Crystal record: Ni2PI (P-6m2)

This crystal was built from Fe2PI (P-6m2; itself made from FeTe by substitution) by replacing Fe by Mn, then replacing Mn by Ni.

How was it computed?
Structure relaxed by PBE in the program VASP. Relaxed separately: the machine-learned potential PET-OMat-S and PBE+D2 (Quantum ESPRESSO).

Computing times, on virtual CPUs of a shared server
Method | k-points | One run
PBE (VASP) | 12×12×6 | not given
PBE+D2 (Quantum ESPRESSO) | 12×12×6 | 3.1 min on 1 CPU
r2SCAN (GPAW) | 12×12×6 | not given
HSEsol (VASP) | 7×7×3 | not given
PET-OMat-S | n/a | under 1 s on 1 CPU
One run is the wall time to compute the 4-atom cell from scratch, at fixed geometry with those k-points, plus any analysis of its bands, orbitals and charges, which differs between methods.

A machine-learned potential finds that this structure, once disturbed, distorts and gains at least 125 meV per atom. The density of states is a broadened average over interpolated bands, and can be 20% or more from the value at the Fermi level itself. The properties listed below are for a state with no moment on Ni. The formation energy's elemental references include the I2 molecule and orthorhombic P.

Where are the atoms?
data_Ni2PI
_symmetry_space_group_name_H-M 'P-6m2'
_symmetry_Int_Tables_number 187
_cell_length_a 3.549
_cell_length_b 3.549
_cell_length_c 6.26
_cell_angle_alpha 90
_cell_angle_beta 90
_cell_angle_gamma 120
loop_
_atom_site_label
_atom_site_fract_x
_atom_site_fract_y
_atom_site_fract_z
P1 0.6667 0.3333 0.5
Ni1 0 0 0.316
I1 0.3333 0.6667 0

What does the calculation predict?
Property | PBE | PET-OMat-S | PBE+D2
Formation energy (eV/atom) | −0.041 | −0.060 | n/a
Volume per atom (Å³) | 17.07 | 16.77 | 16.47
Bulk modulus (GPa) | n/a | 89 | n/a
Density of states at E_F (states/eV per atom) | 0.82 | n/a | 0.82
Shear modulus (GPa) | n/a | 16 | n/a

It has no band gap in PBE, and the states at the Fermi level are mainly Ni d.

What is known of its stability?
At 0 K, PBE finds it unstable, with imaginary vibration at the zone centre (down to 33i cm⁻¹), though local-orbital vdW-DF-cx in the program SIESTA finds no imaginary vibration at the zone centre.